Relaxed structures: C

In pure C, every C atom was replaced by Si or Ge. Each began in the structure of C, and the atoms and the lattice relaxed within its symmetry.

Ge (R-3m), unstable to distortion according to a learned potential, relaxed in rev-vdW-DF2 (VASP):
{"group": "R-3m", "cell": {"a": 4.055, "c": 19.832}, "sites": [["Ge", "6c", 0, 0, 0.0655], ["Ge", "6c", 0, 0, 0.223]]}
